Relaxed structures: SrCa2O3

Hydrostatic pressure was applied to SrCa2O3. The atoms and the lattice relaxed at each pressure.

SrCa2O3 (P-3m1), relaxed in SOGGA11 (VASP):
{"group": "P-3m1", "cell": {"a": 3.54, "c": 8.689}, "sites": [["Ca", "2d", "1/3", "2/3", 0.3395], ["O", "1b", 0, 0, 0.5], ["O", "2d", "1/3", "2/3", 0.8208], ["Sr", "1a", 0, 0, 0]]}

SrCa2O3 (P-3m1), at 2 GPa, relaxed in r2SCAN (VASP):
{"group": "P-3m1", "cell": {"a": 3.463, "c": 8.507}, "sites": [["Ca", "2d", "1/3", "2/3", 0.3401], ["O", "1b", 0, 0, 0.5], ["O", "2d", "1/3", "2/3", 0.8198], ["Sr", "1a", 0, 0, 0]]}

SrCa2O3 (P-3m1), at 2 GPa, relaxed in PBEsol (VASP):
{"group": "P-3m1", "cell": {"a": 3.439, "c": 8.447}, "sites": [["Ca", "2d", "1/3", "2/3", 0.3401], ["O", "1b", 0, 0, 0.5], ["O", "2d", "1/3", "2/3", 0.8197], ["Sr", "1a", 0, 0, 0]]}

SrCa2O3 (P-3m1), at 2 GPa, relaxed in SOGGA11 (VASP):
{"group": "P-3m1", "cell": {"a": 3.511, "c": 8.621}, "sites": [["Ca", "2d", "1/3", "2/3", 0.3396], ["O", "1b", 0, 0, 0.5], ["O", "2d", "1/3", "2/3", 0.8205], ["Sr", "1a", 0, 0, 0]]}

SrCa2O3 (P-3m1), at 4 GPa, relaxed in r2SCAN (VASP):
{"group": "P-3m1", "cell": {"a": 3.443, "c": 8.461}, "sites": [["Ca", "2d", "1/3", "2/3", 0.3402], ["O", "1b", 0, 0, 0.5], ["O", "2d", "1/3", "2/3", 0.8196], ["Sr", "1a", 0, 0, 0]]}

SrCa2O3 (P-3m1), at 4 GPa, relaxed in PBEsol (VASP):
{"group": "P-3m1", "cell": {"a": 3.42, "c": 8.401}, "sites": [["Ca", "2d", "1/3", "2/3", 0.3403], ["O", "1b", 0, 0, 0.5], ["O", "2d", "1/3", "2/3", 0.8195], ["Sr", "1a", 0, 0, 0]]}

SrCa2O3 (P-3m1), at 4 GPa, relaxed in SOGGA11 (VASP):
{"group": "P-3m1", "cell": {"a": 3.486, "c": 8.561}, "sites": [["Ca", "2d", "1/3", "2/3", 0.3397], ["O", "1b", 0, 0, 0.5], ["O", "2d", "1/3", "2/3", 0.8203], ["Sr", "1a", 0, 0, 0]]}

SrCa2O3 (P-3m1), at 6 GPa, relaxed in r2SCAN (VASP):
{"group": "P-3m1", "cell": {"a": 3.425, "c": 8.419}, "sites": [["Ca", "2d", "1/3", "2/3", 0.3403], ["O", "1b", 0, 0, 0.5], ["O", "2d", "1/3", "2/3", 0.8194], ["Sr", "1a", 0, 0, 0]]}

SrCa2O3 (P-3m1), at 6 GPa, relaxed in PBEsol (VASP):
{"group": "P-3m1", "cell": {"a": 3.402, "c": 8.359}, "sites": [["Ca", "2d", "1/3", "2/3", 0.3404], ["O", "1b", 0, 0, 0.5], ["O", "2d", "1/3", "2/3", 0.8192], ["Sr", "1a", 0, 0, 0]]}

SrCa2O3 (P-3m1), at 6 GPa, relaxed in SOGGA11 (VASP):
{"group": "P-3m1", "cell": {"a": 3.463, "c": 8.507}, "sites": [["Ca", "2d", "1/3", "2/3", 0.3398], ["O", "1b", 0, 0, 0.5], ["O", "2d", "1/3", "2/3", 0.8201], ["Sr", "1a", 0, 0, 0]]}
